Relaxed structures: Fe3CoB4

A uniaxial stress strained Fe3CoB4 along [100]. Positive strain is tensile. Indices refer to the conventional cell of the ordered crystal (Imm2). On the tetragonal axes of the simpler crystal in which Fe and Co aren't told apart, [100] is of the type <100>. The atoms and the rest of the lattice relaxed, so that the only stress is the imposed one.

Fe3CoB4 (Imm2), spin-polarized, relaxed in PBE (VASP):
{"group": "Imm2", "cell": {"a": 2.924, "b": 2.943, "c": 14.845}, "sites": [["B", "2a", 0, 0, 0.3432], ["B", "2a", 0, 0, 0.6578], ["B", "2b", 0, 0.5, 0.087], ["B", "2b", 0, 0.5, 0.4131], ["Co", "2b", 0, 0.5, 0.9442], ["Fe", "2a", 0, 0, 0.1967], ["Fe", "2a", 0, 0, 0.8039], ["Fe", "2b", 0, 0.5, 0.5541]]}

Fe3CoB4 (Imm2), spin-polarized, relaxed in SCAN (VASP):
{"group": "Imm2", "cell": {"a": 2.902, "b": 2.919, "c": 14.792}, "sites": [["B", "2a", 0, 0, 0.3447], ["B", "2a", 0, 0, 0.6566], ["B", "2b", 0, 0.5, 0.0864], ["B", "2b", 0, 0.5, 0.4139], ["Co", "2b", 0, 0.5, 0.944], ["Fe", "2a", 0, 0, 0.198], ["Fe", "2a", 0, 0, 0.8031], ["Fe", "2b", 0, 0.5, 0.5533]]}

Fe3CoB4 (Imm2), -0.5% uniaxial strain along [100], spin-polarized, relaxed in PBE (VASP):
{"group": "Imm2", "cell": {"a": 2.91, "b": 2.948, "c": 14.861}, "sites": [["B", "2a", 0, 0, 0.3432], ["B", "2a", 0, 0, 0.6579], ["B", "2b", 0, 0.5, 0.087], ["B", "2b", 0, 0.5, 0.413], ["Co", "2b", 0, 0.5, 0.9442], ["Fe", "2a", 0, 0, 0.1967], ["Fe", "2a", 0, 0, 0.8039], ["Fe", "2b", 0, 0.5, 0.5541]]}

Fe3CoB4 (Imm2), -0.5% uniaxial strain along [100], spin-polarized, relaxed in SCAN (VASP):
{"group": "Imm2", "cell": {"a": 2.887, "b": 2.924, "c": 14.809}, "sites": [["B", "2a", 0, 0, 0.0864], ["B", "2a", 0, 0, 0.4139], ["B", "2b", 0, 0.5, 0.3446], ["B", "2b", 0, 0.5, 0.6567], ["Co", "2a", 0, 0, 0.944], ["Fe", "2a", 0, 0, 0.5533], ["Fe", "2b", 0, 0.5, 0.198], ["Fe", "2b", 0, 0.5, 0.8032]]}

Fe3CoB4 (Imm2), +0.5% uniaxial strain along [100], spin-polarized, relaxed in PBE (VASP):
{"group": "Imm2", "cell": {"a": 2.937, "b": 2.939, "c": 14.829}, "sites": [["B", "2a", 0, 0, 0.0869], ["B", "2a", 0, 0, 0.4129], ["B", "2b", 0, 0.5, 0.3423], ["B", "2b", 0, 0.5, 0.6567], ["Co", "2a", 0, 0, 0.5558], ["Fe", "2a", 0, 0, 0.9459], ["Fe", "2b", 0, 0.5, 0.1962], ["Fe", "2b", 0, 0.5, 0.8033]]}

Fe3CoB4 (Imm2), +0.5% uniaxial strain along [100], spin-polarized, relaxed in SCAN (VASP):
{"group": "Imm2", "cell": {"a": 2.914, "b": 2.916, "c": 14.776}, "sites": [["B", "2a", 0, 0, 0.086], ["B", "2a", 0, 0, 0.4136], ["B", "2b", 0, 0.5, 0.3435], ["B", "2b", 0, 0.5, 0.6553], ["Co", "2a", 0, 0, 0.556], ["Fe", "2a", 0, 0, 0.9467], ["Fe", "2b", 0, 0.5, 0.197], ["Fe", "2b", 0, 0.5, 0.802]]}

Fe3CoB4 (Imm2), +1% uniaxial strain along [100], spin-polarized, relaxed in PBE (VASP):
{"group": "Imm2", "cell": {"a": 2.932, "b": 2.953, "c": 14.814}, "sites": [["B", "2a", 0, 0, 0.0868], ["B", "2a", 0, 0, 0.4129], ["B", "2b", 0, 0.5, 0.3423], ["B", "2b", 0, 0.5, 0.6567], ["Co", "2a", 0, 0, 0.5558], ["Fe", "2a", 0, 0, 0.9459], ["Fe", "2b", 0, 0.5, 0.1962], ["Fe", "2b", 0, 0.5, 0.8033]]}

Fe3CoB4 (Imm2), +1% uniaxial strain along [100], spin-polarized, relaxed in SCAN (VASP):
{"group": "Imm2", "cell": {"a": 2.909, "b": 2.931, "c": 14.761}, "sites": [["B", "2a", 0, 0, 0.3436], ["B", "2a", 0, 0, 0.6553], ["B", "2b", 0, 0.5, 0.0859], ["B", "2b", 0, 0.5, 0.4136], ["Co", "2b", 0, 0.5, 0.556], ["Fe", "2a", 0, 0, 0.197], ["Fe", "2a", 0, 0, 0.802], ["Fe", "2b", 0, 0.5, 0.9467]]}

Fe3CoB4 (Imm2), +1% uniaxial strain along [100], other dimensions held, spin-polarized, relaxed in PBE (VASP):
{"group": "Imm2", "cell": {"a": 2.943, "b": 2.953, "c": 14.845}, "sites": [["B", "2a", 0, 0, 0.0868], ["B", "2a", 0, 0, 0.4129], ["B", "2b", 0, 0.5, 0.3424], ["B", "2b", 0, 0.5, 0.6566], ["Co", "2a", 0, 0, 0.5558], ["Fe", "2a", 0, 0, 0.9459], ["Fe", "2b", 0, 0.5, 0.1962], ["Fe", "2b", 0, 0.5, 0.8033]]}

Fe3CoB4 (Imm2), +1% uniaxial strain along [100], other dimensions held, spin-polarized, relaxed in SCAN (VASP):
{"group": "Imm2", "cell": {"a": 2.919, "b": 2.931, "c": 14.793}, "sites": [["B", "2a", 0, 0, 0.0859], ["B", "2a", 0, 0, 0.4136], ["B", "2b", 0, 0.5, 0.3436], ["B", "2b", 0, 0.5, 0.6551], ["Co", "2a", 0, 0, 0.556], ["Fe", "2a", 0, 0, 0.9467], ["Fe", "2b", 0, 0.5, 0.197], ["Fe", "2b", 0, 0.5, 0.802]]}
